Relaxed structures: RhCo3Ni2Al6

In RhCo3Ni2Al6, every Al atom was replaced by Cu, Ga or Pt. Each began in the structure of RhCo3Ni2Al6, and the atoms and the lattice relaxed within its symmetry.

RhCo3Ni2Al6 (I4/mmm), spin-polarized, relaxed in r2SCAN (doubtful):
{"group": "I4/mmm", "cell": {"a": 4.06, "c": 17.366}, "sites": [["Al", "4d", 0, 0.5, 0.25], ["Al", "8g", 0, 0.5, 0.0855], ["Co", "2b", 0, 0, 0.5], ["Co", "4e", 0, 0, 0.3332], ["Ni", "4e", 0, 0, 0.1681], ["Rh", "2a", 0, 0, 0]]}

RhCo3Ni2Al6 (I4/mmm), spin-polarized, relaxed in HSE06 (doubtful):
{"group": "I4/mmm", "cell": {"a": 4.106, "c": 17.368}, "sites": [["Al", "4d", 0, 0.5, 0.25], ["Al", "8g", 0, 0.5, 0.0854], ["Co", "2b", 0, 0, 0.5], ["Co", "4e", 0, 0, 0.3316], ["Ni", "4e", 0, 0, 0.1668], ["Rh", "2a", 0, 0, 0]]}

RhCo3Ni2Al6 (I4/mmm), spin-polarized, relaxed in HISS (doubtful):
{"group": "I4/mmm", "cell": {"a": 4.105, "c": 17.324}, "sites": [["Al", "4d", 0, 0.5, 0.25], ["Al", "8g", 0, 0.5, 0.0854], ["Co", "2b", 0, 0, 0.5], ["Co", "4e", 0, 0, 0.3312], ["Ni", "4e", 0, 0, 0.1664], ["Rh", "2a", 0, 0, 0]]}

RhCo3Ni2Cu6 (I4/mmm), spin-polarized, relaxed in r2SCAN:
{"group": "I4/mmm", "cell": {"a": 3.509, "c": 22.546}, "sites": [["Co", "2b", 0, 0, 0.5], ["Co", "4e", 0, 0, 0.3311], ["Cu", "4d", 0, 0.5, 0.25], ["Cu", "8g", 0, 0.5, 0.0869], ["Ni", "4e", 0, 0, 0.1681], ["Rh", "2a", 0, 0, 0]]}

RhCo3Ni2Cu6 (I4/mmm), spin-polarized, relaxed in HSE06 (doubtful):
{"group": "I4/mmm", "cell": {"a": 3.555, "c": 23.424}, "sites": [["Co", "2b", 0, 0, 0.5], ["Co", "4e", 0, 0, 0.3315], ["Cu", "4d", 0, 0.5, 0.25], ["Cu", "8g", 0, 0.5, 0.0856], ["Ni", "4e", 0, 0, 0.1669], ["Rh", "2a", 0, 0, 0]]}

RhCo3Ni2Cu6 (I4/mmm), spin-polarized, relaxed in HISS (doubtful):
{"group": "I4/mmm", "cell": {"a": 3.564, "c": 23.506}, "sites": [["Co", "2b", 0, 0, 0.5], ["Co", "4e", 0, 0, 0.3316], ["Cu", "4d", 0, 0.5, 0.25], ["Cu", "8g", 0, 0.5, 0.0855], ["Ni", "4e", 0, 0, 0.1667], ["Rh", "2a", 0, 0, 0]]}

RhCo3Ni2Ga6 (I4/mmm), spin-polarized, relaxed in HSE06 (doubtful):
{"group": "I4/mmm", "cell": {"a": 4.165, "c": 17.442}, "sites": [["Co", "2b", 0, 0, 0.5], ["Co", "4e", 0, 0, 0.3303], ["Ga", "4d", 0, 0.5, 0.25], ["Ga", "8g", 0, 0.5, 0.0856], ["Ni", "4e", 0, 0, 0.1669], ["Rh", "2a", 0, 0, 0]]}

RhCo3Ni2Ga6 (I4/mmm), spin-polarized, relaxed in HISS (doubtful):
{"group": "I4/mmm", "cell": {"a": 4.155, "c": 17.396}, "sites": [["Co", "2b", 0, 0, 0.5], ["Co", "4e", 0, 0, 0.3298], ["Ga", "4d", 0, 0.5, 0.25], ["Ga", "8g", 0, 0.5, 0.0856], ["Ni", "4e", 0, 0, 0.1668], ["Rh", "2a", 0, 0, 0]]}

RhCo3Ni2Pt6 (I4/mmm), spin-polarized, relaxed in r2SCAN (doubtful):
{"group": "I4/mmm", "cell": {"a": 3.817, "c": 22.345}, "sites": [["Co", "2b", 0, 0, 0.5], ["Co", "4e", 0, 0, 0.3313], ["Ni", "4e", 0, 0, 0.1685], ["Pt", "4d", 0, 0.5, 0.25], ["Pt", "8g", 0, 0.5, 0.0869], ["Rh", "2a", 0, 0, 0]]}

RhCo3Ni2Pt6 (I4/mmm), spin-polarized, relaxed in HSE06 (doubtful):
{"group": "I4/mmm", "cell": {"a": 3.874, "c": 22.36}, "sites": [["Co", "2b", 0, 0, 0.5], ["Co", "4e", 0, 0, 0.3314], ["Ni", "4e", 0, 0, 0.1688], ["Pt", "4d", 0, 0.5, 0.25], ["Pt", "8g", 0, 0.5, 0.087], ["Rh", "2a", 0, 0, 0]]}

RhCo3Ni2Ga6 (I4/mmm), held on the lattice of RhCo3Ni2Al6, spin-polarized, relaxed in PBEsol:
{"group": "I4/mmm", "cell": {"a": 4.06, "c": 17.154}, "sites": [["Co", "2b", 0, 0, 0.5], ["Co", "4e", 0, 0, 0.3333], ["Ga", "4d", 0, 0.5, 0.25], ["Ga", "8g", 0, 0.5, 0.0869], ["Ni", "4e", 0, 0, 0.17], ["Rh", "2a", 0, 0, 0]]}

RhCo3Ni2Ga6 (I4/mmm), held on the lattice of RhCo3Ni2Al6, spin-polarized, relaxed in r2SCAN (doubtful):
{"group": "I4/mmm", "cell": {"a": 4.06, "c": 17.366}, "sites": [["Co", "2b", 0, 0, 0.5], ["Co", "4e", 0, 0, 0.332], ["Ga", "4d", 0, 0.5, 0.25], ["Ga", "8g", 0, 0.5, 0.0859], ["Ni", "4e", 0, 0, 0.1685], ["Rh", "2a", 0, 0, 0]]}

RhCo3Ni2Ga6 (I4/mmm), held on the lattice of RhCo3Ni2Al6, spin-polarized, relaxed in HSE06 (doubtful):
{"group": "I4/mmm", "cell": {"a": 4.106, "c": 17.367}, "sites": [["Co", "2b", 0, 0, 0.5], ["Co", "4e", 0, 0, 0.3306], ["Ga", "4d", 0, 0.5, 0.25], ["Ga", "8g", 0, 0.5, 0.0859], ["Ni", "4e", 0, 0, 0.1672], ["Rh", "2a", 0, 0, 0]]}

RhCo3Ni2Ga6 (I4/mmm), held on the lattice of RhCo3Ni2Al6, spin-polarized, relaxed in HISS (doubtful):
{"group": "I4/mmm", "cell": {"a": 4.104, "c": 17.325}, "sites": [["Co", "2b", 0, 0, 0.5], ["Co", "4e", 0, 0, 0.33], ["Ga", "4d", 0, 0.5, 0.25], ["Ga", "8g", 0, 0.5, 0.0858], ["Ni", "4e", 0, 0, 0.1671], ["Rh", "2a", 0, 0, 0]]}
